Tetragonal TaNbWRu from first principles

The starting structure is that of NbRu (P4/mmm), with 1/2 of the Ru replaced by W and 1/2 of the Nb replaced by Ta in one ordered arrangement.

The geometry is from r2SCAN (our DFT code, 500 eV cutoff) under symmetry constraints. Values from the hybrid HSE06 (our DFT code) follow a separate relaxation.

Computing times, on virtual CPUs of a shared AMD EPYC server
Method | k-points | One run
r2SCAN (our DFT code) | 12×12×6 | 58 s on 1 CPU
OFR2 (VASP) | 12×12×6 | not given
r2SCAN+SOC (our DFT code) | 12×12×6 | 84 s on 1 CPU
HSE06 (our DFT code) | 10×10×5 | 36 s on 4 CPUs
One run is the wall time to compute the 4-atom cell from scratch, at fixed geometry with those k-points, plus any analysis of its bands, orbitals and charges, which differs between methods.

The plasma energy is the unscreened one, from the bands' slopes on the Fermi surface, which was sampled on a fine grid of its own, and not on the k-mesh. It is not the plasmon's energy, which is shifted by transitions between bands. Among metals that have been measured, Drude fits to optical data mostly come within 10% of such values for simple and noble metals. They are up to about 40% lower for transition metals and their compounds, and lower still for strongly correlated ones. The mean over directions is a root mean square. Spin-orbit coupling can matter with Ta and W: in tests on metals with 5d elements, it lowered the plasma energy by 5% typically and 17% at most. The resistivity is only the part that phonons cause in a perfect, ordered crystal, by the Boltzmann equation with harmonic phonons and no thermal expansion. In tests, half of 74 compounds measured 1.1 to 2 times r2SCAN's value, or 1.2 to 2.1 times PBEsol's, in part from their defects. A quarter measured more, carbides often several times as much, and a few about a third less than was computed. Spin-orbit coupling is left out, and can matter with Ta or W: in tests with Ta, W, Re, Ir and Pt, leaving it out put the resistivity 4 to 36% low. The mean over directions is the inverse of the mean conductivity, and is near a polycrystal's value. HSE06 tends to make a metal's bands too wide and its moments too large, so a GGA is often nearer to measurement.

Property | r2SCAN | HSE06
Formation energy (eV/atom) | −0.271 | −0.354
Volume per atom (Å³) | 16.30 | 16.17
Resistivity from phonons at 300 K (mean over directions), in μΩ cm | 13.2 | n/a
Drude plasma energy (mean over directions), in eV | 4.13 | n/a

It has no band gap in r2SCAN, and the states at the Fermi level are mainly Ru d, W d and Nb d. It has none in HSE06 either.

At 0 K, r2SCAN finds no imaginary vibration in a supercell of 128 atoms.

data_TaNbWRu
_symmetry_space_group_name_H-M 'P4mm'
_symmetry_Int_Tables_number 99
_cell_length_a 3.192
_cell_length_b 3.192
_cell_length_c 6.397
_cell_angle_alpha 90
_cell_angle_beta 90
_cell_angle_gamma 90
loop_
_atom_site_label
_atom_site_fract_x
_atom_site_fract_y
_atom_site_fract_z
Nb1 0 0 0.9979
Ru1 0.5 0.5 0.2519
Ta1 0 0 0.4999
W1 0.5 0.5 0.7503